Relaxed structures: LiSrLaHf3O9

In LiSrLaHf3O9, every Sr atom was replaced by Ca, Ba or Pb. Each began in the structure of LiSrLaHf3O9, and the atoms and the lattice relaxed within its symmetry.

LiSrLaHf3O9 (P3m1), unstable to distortion according to a learned potential, relaxed in PBE (Quantum ESPRESSO):
{"group": "P3m1", "cell": {"a": 5.822, "c": 7.274}, "sites": [["Hf", "1a", 0, 0, 0.8448], ["Hf", "1b", "1/3", "2/3", 0.4952], ["Hf", "1c", "2/3", "1/3", 0.1569], ["La", "1c", "2/3", "1/3", 0.63], ["Li", "1b", "1/3", "2/3", 0.8679], ["O", "3d", 0.1714, 0.3428, 0.6826], ["O", "3d", 0.3252, 0.1626, 0.018], ["O", "3d", 0.5122, 0.0245, 0.367], ["Sr", "1a", 0, 0, 0.3027]]}
